Relaxed structures: Ge5As3

One point defect at a time was put into Ge5As3: Ge vacancy (next to 6 Ge); As-on-Ge antisite (next to 6 Ge). The perfect cell has 32 atoms. Its lattice was held, and the atoms relaxed.

A neutral Ge vacancy (next to 6 Ge) in Ge5As3 (Pm-3m), 32-atom cell, relaxed in PBE (GPAW):
{"group": "Im-3m", "cell": {"a": 10.87}, "sites": [["As", "24h", 0, 0.2476, 0.2476], ["Ge", "6b", 0, 0, 0.5], ["Ge", "8c", 0.25, 0.25, 0.25], ["Ge", "12d", 0, 0.25, 0.5], ["Ge", "12e", 0, 0, 0.2639]]}

A neutral As-on-Ge antisite (next to 6 Ge) in Ge5As3 (Pm-3m), 32-atom cell, relaxed in PBE (GPAW):
{"group": "Im-3m", "cell": {"a": 10.87}, "sites": [["As", "2a", 0, 0, 0], ["As", "24h", 0, 0.2493, 0.2493], ["Ge", "6b", 0, 0, 0.5], ["Ge", "8c", 0.25, 0.25, 0.25], ["Ge", "12d", 0, 0.25, 0.5], ["Ge", "12e", 0, 0, 0.2498]]}
